Relaxed structures: Zr4HfCrN6

In Zr4HfCrN6, every Cr atom was replaced by Al, V, Mo or W. Each began in the structure of Zr4HfCrN6, and the atoms and the lattice relaxed within its symmetry.

Zr4HfAlN6 (C2/m), relaxed in PBEsol:
{"group": "C2/m", "cell": {"a": 12.329, "b": 3.214, "c": 7.978, "beta": 107.7}, "sites": [["Al", "2c", 0, 0, 0.5], ["Hf", "2a", 0, 0, 0], ["N", "4i", 0.0184, 0, 0.7446], ["N", "4i", 0.1682, 0, 0.5586], ["N", "4i", 0.1757, 0, 0.155], ["Zr", "4i", 0.1404, 0.5, 0.333], ["Zr", "4i", 0.1511, 0.5, 0.7501]]}

Zr4HfVN6 (C2/m), relaxed in PBEsol:
{"group": "C2/m", "cell": {"a": 12.429, "b": 3.186, "c": 8.01, "beta": 107.66}, "sites": [["Hf", "2a", 0, 0, 0], ["N", "4i", 0.0218, 0, 0.7484], ["N", "4i", 0.1688, 0, 0.5636], ["N", "4i", 0.1719, 0, 0.1569], ["V", "2c", 0, 0, 0.5], ["Zr", "4i", 0.1436, 0.5, 0.3399], ["Zr", "4i", 0.1525, 0.5, 0.7533]]}

Zr4HfMoN6 (C2/m), relaxed in PBEsol:
{"group": "C2/m", "cell": {"a": 12.637, "b": 3.212, "c": 8.132, "beta": 107.85}, "sites": [["Hf", "2a", 0, 0, 0], ["Mo", "2c", 0, 0, 0.5], ["N", "4i", 0.0359, 0, 0.763], ["N", "4i", 0.167, 0, 0.169], ["N", "4i", 0.1742, 0, 0.5668], ["Zr", "4i", 0.146, 0.5, 0.3458], ["Zr", "4i", 0.158, 0.5, 0.7529]]}

Zr4HfMoN6 (C2/m), relaxed in HSE06:
{"group": "C2/m", "cell": {"a": 12.659, "b": 3.235, "c": 8.186, "beta": 107.94}, "sites": [["Hf", "2a", 0, 0, 0], ["Mo", "2c", 0, 0, 0.5], ["N", "4i", 0.0412, 0, 0.7669], ["N", "4i", 0.1659, 0, 0.1744], ["N", "4i", 0.1758, 0, 0.5667], ["Zr", "4i", 0.1455, 0.5, 0.3471], ["Zr", "4i", 0.1578, 0.5, 0.7483]]}

Zr4HfWN6 (C2/m), relaxed in PBEsol:
{"group": "C2/m", "cell": {"a": 12.679, "b": 3.209, "c": 8.104, "beta": 107.71}, "sites": [["Hf", "2a", 0, 0, 0], ["N", "4i", 0.0341, 0, 0.7612], ["N", "4i", 0.1674, 0, 0.1666], ["N", "4i", 0.1732, 0, 0.5674], ["W", "2c", 0, 0, 0.5], ["Zr", "4i", 0.148, 0.5, 0.345], ["Zr", "4i", 0.1584, 0.5, 0.7562]]}

Zr4HfWN6 (C2/m), relaxed in HSE06:
{"group": "C2/m", "cell": {"a": 12.692, "b": 3.237, "c": 8.15, "beta": 107.78}, "sites": [["Hf", "2a", 0, 0, 0], ["N", "4i", 0.0383, 0, 0.7636], ["N", "4i", 0.1665, 0, 0.1714], ["N", "4i", 0.1745, 0, 0.5672], ["W", "2c", 0, 0, 0.5], ["Zr", "4i", 0.1471, 0.5, 0.346], ["Zr", "4i", 0.1585, 0.5, 0.7517]]}
